Crystal record: W2IrRh (Pmm2)

The starting structure is a calculated one from the Open Quantum Materials Database.

The geometry is from r2SCAN (our DFT code, 500 eV cutoff) under symmetry constraints. Values from the hybrid HSE06 (our DFT code) follow a separate relaxation.

Computing times, on virtual CPUs of a shared AMD EPYC server
Method | k-points | One run
r2SCAN (our DFT code) | 14×8×8 | 86 s on 1 CPU
mBEEF (VASP) | 14×8×8 | not given
r2SCAN+SOC (our DFT code) | 14×8×8 | 2.7 min on 8 CPUs
HSE06 (our DFT code) | 11×7×7 | 49 s on 4 CPUs
HSE12 (our DFT code) | 11×7×7 | 70 s on 4 CPUs
PBEsol+DMFT (w2dynamics) | 18×10×10 | not given
One run is the wall time to compute the 4-atom cell from scratch, at fixed geometry with those k-points, plus any analysis of its bands, orbitals and charges, which differs between methods. DMFT's k-points and times are for primitive cells, which can have fewer atoms, and one run covers its bands and all the iterations of its loop.

The plasma energy is the unscreened one, from the bands' slopes on the Fermi surface, which was sampled on a fine grid of its own, and not on the k-mesh. It is not the plasmon's energy, which is shifted by transitions between bands. Among metals that have been measured, Drude fits to optical data mostly come within 10% of such values for simple and noble metals. They are up to about 40% lower for transition metals and their compounds, and lower still for strongly correlated ones. The mean over directions is a root mean square. Spin-orbit coupling can matter with Ir and W: in tests on metals with 5d elements, it lowered the plasma energy by 5% typically and 17% at most. The resistivity is only the part that phonons cause in a perfect, ordered crystal, by the Boltzmann equation with harmonic phonons and no thermal expansion. In tests, half of 74 compounds measured 1.1 to 2 times r2SCAN's value, or 1.2 to 2.1 times PBEsol's, in part from their defects. A quarter measured more, carbides often several times as much, and a few about a third less than was computed. Spin-orbit coupling is left out, and can matter with Ir or W: in tests with Ta, W, Re, Ir and Pt, leaving it out put the resistivity 4 to 36% low. The mean over directions is the inverse of the mean conductivity, and is near a polycrystal's value. HSE06 tends to make a metal's bands too wide and its moments too large, so a GGA is often nearer to measurement.

data_W2IrRh
_symmetry_space_group_name_H-M 'Pmm2'
_symmetry_Int_Tables_number 25
_cell_length_a 2.757
_cell_length_b 4.444
_cell_length_c 4.817
_cell_angle_alpha 90
_cell_angle_beta 90
_cell_angle_gamma 90
loop_
_atom_site_label
_atom_site_fract_x
_atom_site_fract_y
_atom_site_fract_z
Rh1 0.5 0 0.4936
W1 0 0 0.9986
W2 0 0.5 0.3447
Ir1 0.5 0.5 0.8455

At 0 K, r2SCAN finds no imaginary vibration in a supercell of 180 atoms.

Method | Formation energy (eV/atom) | Volume per atom (Å³) | Resistivity from phonons at 300 K (mean over directions), in μΩ cm | Drude plasma energy (mean over directions), in eV
r2SCAN | −0.222 | 14.75 | 13.0 | 6.58
HSE06 | −0.266 | 14.58 | n/a | n/a

It has no band gap in r2SCAN. It has none in HSE06 or HSE12 either. Dynamical mean-field theory (PBEsol+DMFT in w2dynamics; U = 4.5 eV and J = 0.67 eV on Rh d) describes the paramagnet at 600 K. Such results depend on U and J. The paramagnet is a Fermi liquid. It has a mass enhancement of 1.0 and no large unscreened d moment.